Relaxed structures: InGa3Se3S

In InGa3Se3S, one In atom in 4 was replaced by Hg or Pb. All runs used one cell of 32 atoms, in which the atoms and the lattice relaxed.

Hg substituting for In in InGa3Se3S (P3m1), 1 in 4, spin-polarized, relaxed in PBE+D3(BJ) (GPAW):
{"group": "P3m1", "cell": {"a": 7.631, "c": 15.736}, "sites": [["Ga", "1a", 0, 0, 0.8363], ["Ga", "1c", "2/3", "1/3", 0.1741], ["Ga", "1c", "2/3", "1/3", 0.3304], ["Ga", "3d", 0.003, 0.5015, 0.8294], ["Ga", "3d", 0.1664, 0.3328, 0.3305], ["Ga", "3d", 0.1667, 0.3335, 0.1743], ["Hg", "1a", 0, 0, 0.6775], ["In", "3d", 0.0079, 0.504, 0.6622], ["S", "1c", "2/3", "1/3", 0.5919], ["S", "3d", 0.1656, 0.3312, 0.5875], ["Se", "1a", 0, 0, 0.1003], ["Se", "1a", 0, 0, 0.4039], ["Se", "1c", "2/3", "1/3", 0.9019], ["Se", "3d", 0.0001, 0.5001, 0.4035], ["Se", "3d", 0.1686, 0.3372, 0.9071], ["Se", "3d", 0.5, 0, 0.1002]]}

Pb substituting for In in InGa3Se3S (P3m1), 1 in 4, spin-polarized, relaxed in PBE+D3(BJ) (GPAW):
{"group": "P3m1", "cell": {"a": 7.637, "c": 16.075}, "sites": [["Ga", "1a", 0, 0, 0.845], ["Ga", "1c", "2/3", "1/3", 0.1745], ["Ga", "1c", "2/3", "1/3", 0.3269], ["Ga", "3d", 0.003, 0.5015, 0.8317], ["Ga", "3d", 0.1669, 0.3338, 0.3273], ["Ga", "3d", 0.1669, 0.3339, 0.1745], ["In", "3d", 0.004, 0.502, 0.6678], ["Pb", "1a", 0, 0, 0.6648], ["S", "1c", "2/3", "1/3", 0.5944], ["S", "3d", 0.1756, 0.3512, 0.5852], ["Se", "1a", 0, 0, 0.102], ["Se", "1a", 0, 0, 0.3993], ["Se", "1c", "2/3", "1/3", 0.9022], ["Se", "3d", 0.1727, 0.3454, 0.9094], ["Se", "3d", 0.5001, 0.0002, 0.1016], ["Se", "3d", 0.5002, 0.0005, 0.3994]]}
